Relaxed structures: InGaS3

In InGaS3, a fraction x of the S atoms was replaced by Te. Every composition used one cell of 10 atoms with 6 of these sites, and the atoms and the lattice relaxed.

InGaS3 (Cmc21), relaxed in r2SCAN+D3(BJ) (VASP):
{"group": "Cmc2_1", "cell": {"a": 3.763, "b": 19.203, "c": 6.153}, "sites": [["Ga", "4a", 0, 0.3856, 0.5554], ["In", "4a", 0, 0.1666, 0.4998], ["S", "4a", 0, 0.0645, 0.2058], ["S", "4a", 0, 0.2797, 0.7399], ["S", "4a", 0, 0.397, 0.1947]]}

InGaS3 (Cmc21), relaxed in rev-vdW-DF2 (VASP):
{"group": "Cmc2_1", "cell": {"a": 3.789, "b": 19.205, "c": 6.192}, "sites": [["Ga", "4a", 0, 0.3862, 0.9456], ["In", "4a", 0, 0.1658, 0.9992], ["S", "4a", 0, 0.0631, 0.2935], ["S", "4a", 0, 0.2797, 0.7591], ["S", "4a", 0, 0.3995, 0.307]]}

InGaS3 (Cmc21), relaxed in BEEF-vdW (VASP):
{"group": "Cmc2_1", "cell": {"a": 3.824, "b": 20.19, "c": 6.267}, "sites": [["Ga", "4a", 0, 0.3808, 0.9454], ["In", "4a", 0, 0.1689, 0.9995], ["S", "4a", 0, 0.071, 0.2953], ["S", "4a", 0, 0.2793, 0.7592], ["S", "4a", 0, 0.3925, 0.3049]]}

InGaS3 (Cmc21), relaxed in LDA (GPAW):
{"group": "Cmc2_1", "cell": {"a": 3.739, "b": 18.75, "c": 6.095}, "sites": [["Ga", "4a", 0, 0.3874, 0.9453], ["In", "4a", 0, 0.1655, 0.0002], ["S", "4a", 0, 0.061, 0.2908], ["S", "4a", 0, 0.2792, 0.7575], ["S", "4a", 0, 0.4005, 0.3106]]}

In2Ga2TeS5 (Cm), relaxed in rev-vdW-DF2 (VASP):
{"group": "Cm", "cell": {"a": 19.798, "b": 3.918, "c": 6.264, "beta": 90.86}, "sites": [["Ga", "2a", 0.1175, 0.5, 0.4416], ["Ga", "2a", 0.3789, 0, 0.9544], ["In", "2a", 0.168, 0, 0.9979], ["In", "2a", 0.3287, 0.5, 0.5018], ["S", "2a", 0.0693, 0, 0.291], ["S", "2a", 0.1069, 0.5, 0.8012], ["S", "2a", 0.219, 0.5, 0.2566], ["S", "2a", 0.2764, 0, 0.7609], ["S", "2a", 0.3875, 0, 0.3116], ["Te", "2a", 0.4478, 0.5, 0.7918]]}

In2Ga2Te3S3 (Cm), relaxed in r2SCAN+D3(BJ) (VASP):
{"group": "Cm", "cell": {"a": 20.509, "b": 3.977, "c": 6.672, "beta": 97.5}, "sites": [["Ga", "2a", 0.1243, 0.5, 0.9072], ["Ga", "2a", 0.387, 0, 0.4655], ["In", "2a", 0.1619, 0, 0.5036], ["In", "2a", 0.3327, 0.5, 0.0132], ["S", "2a", 0.0763, 0, 0.7586], ["S", "2a", 0.2194, 0.5, 0.7502], ["S", "2a", 0.4293, 0.5, 0.3405], ["Te", "2a", 0.0879, 0.5, 0.2626], ["Te", "2a", 0.2699, 0, 0.2537], ["Te", "2a", 0.4111, 0, 0.8538]]}

In2Ga2Te3S3 (Cm), relaxed in rev-vdW-DF2 (VASP):
{"group": "Cm", "cell": {"a": 20.434, "b": 4.002, "c": 6.728, "beta": 97.76}, "sites": [["Ga", "2a", 0.1125, 0.5, 0.5339], ["Ga", "2a", 0.3762, 0, 0.0913], ["In", "2a", 0.1658, 0, 0.9866], ["In", "2a", 0.339, 0.5, 0.4959], ["S", "2a", 0.0685, 0, 0.6594], ["S", "2a", 0.2805, 0, 0.2507], ["S", "2a", 0.4258, 0.5, 0.242], ["Te", "2a", 0.0861, 0.5, 0.1441], ["Te", "2a", 0.231, 0.5, 0.75], ["Te", "2a", 0.4147, 0, 0.7373]]}

In2Ga2Te3S3 (Cm), relaxed in BEEF-vdW (VASP):
{"group": "Cm", "cell": {"a": 21.655, "b": 4.049, "c": 6.82, "beta": 96.93}, "sites": [["Ga", "2a", 0.1174, 0.5, 0.5369], ["Ga", "2a", 0.3716, 0, 0.0918], ["In", "2a", 0.1694, 0, 0.9864], ["In", "2a", 0.336, 0.5, 0.4938], ["S", "2a", 0.0762, 0, 0.6617], ["S", "2a", 0.2807, 0, 0.2504], ["S", "2a", 0.4181, 0.5, 0.2383], ["Te", "2a", 0.0942, 0.5, 0.1495], ["Te", "2a", 0.2299, 0.5, 0.747], ["Te", "2a", 0.4065, 0, 0.7355]]}

In2Ga2Te3S3 (Cm), relaxed in LDA (GPAW):
{"group": "Cm", "cell": {"a": 19.87, "b": 3.936, "c": 6.589, "beta": 98.03}, "sites": [["Ga", "2a", 0.1117, 0.5, 0.534], ["Ga", "2a", 0.3776, 0, 0.0894], ["In", "2a", 0.1652, 0, 0.9864], ["In", "2a", 0.3388, 0.5, 0.495], ["S", "2a", 0.0667, 0, 0.6615], ["S", "2a", 0.28, 0, 0.2507], ["S", "2a", 0.4277, 0.5, 0.2445], ["Te", "2a", 0.085, 0.5, 0.1428], ["Te", "2a", 0.2316, 0.5, 0.7522], ["Te", "2a", 0.4158, 0, 0.7347]]}

In2Ga2Te5S (Cm), relaxed in r2SCAN+D3(BJ) (VASP):
{"group": "Cm", "cell": {"a": 21.681, "b": 4.123, "c": 6.883, "beta": 95.28}, "sites": [["Ga", "2a", 0.1177, 0.5, 0.5245], ["Ga", "2a", 0.3788, 0, 0.0944], ["In", "2a", 0.1585, 0, 0.9628], ["In", "2a", 0.3373, 0.5, 0.5184], ["S", "2a", 0.0768, 0, 0.6477], ["Te", "2a", 0.0906, 0.5, 0.1474], ["Te", "2a", 0.2239, 0.5, 0.7441], ["Te", "2a", 0.2727, 0, 0.2555], ["Te", "2a", 0.4045, 0, 0.7373], ["Te", "2a", 0.4392, 0.5, 0.259]]}

In2Ga2Te5S (Cm), relaxed in rev-vdW-DF2 (VASP):
{"group": "Cm", "cell": {"a": 21.531, "b": 4.152, "c": 6.931, "beta": 95.52}, "sites": [["Ga", "2a", 0.1168, 0.5, 0.5224], ["Ga", "2a", 0.3794, 0, 0.0937], ["In", "2a", 0.1569, 0, 0.9622], ["In", "2a", 0.339, 0.5, 0.5198], ["S", "2a", 0.0742, 0, 0.6466], ["Te", "2a", 0.0871, 0.5, 0.1437], ["Te", "2a", 0.2246, 0.5, 0.7465], ["Te", "2a", 0.2721, 0, 0.2581], ["Te", "2a", 0.4082, 0, 0.7379], ["Te", "2a", 0.4416, 0.5, 0.2604]]}

InGaTe3 (Cmc21), relaxed in r2SCAN+D3(BJ) (VASP):
{"group": "Cmc2_1", "cell": {"a": 4.235, "b": 21.839, "c": 6.962}, "sites": [["Ga", "4a", 0, 0.3815, 0.5584], ["In", "4a", 0, 0.1644, 0.4936], ["Te", "4a", 0, 0.0613, 0.2061], ["Te", "4a", 0, 0.276, 0.7457], ["Te", "4a", 0, 0.4003, 0.1917]]}

InGaTe3 (Cmc21), relaxed in rev-vdW-DF2 (VASP):
{"group": "Cmc2_1", "cell": {"a": 4.276, "b": 21.669, "c": 7.001}, "sites": [["Ga", "4a", 0, 0.3833, 0.9421], ["In", "4a", 0, 0.163, 0.006], ["Te", "4a", 0, 0.058, 0.2929], ["Te", "4a", 0, 0.276, 0.7528], ["Te", "4a", 0, 0.4037, 0.3107]]}

InGaTe3 (Cmc21), relaxed in BEEF-vdW (VASP):
{"group": "Cmc2_1", "cell": {"a": 4.325, "b": 22.921, "c": 7.129}, "sites": [["Ga", "4a", 0, 0.3778, 0.9417], ["In", "4a", 0, 0.1658, 0.0068], ["Te", "4a", 0, 0.0664, 0.2947], ["Te", "4a", 0, 0.2758, 0.7536], ["Te", "4a", 0, 0.3968, 0.3077]]}
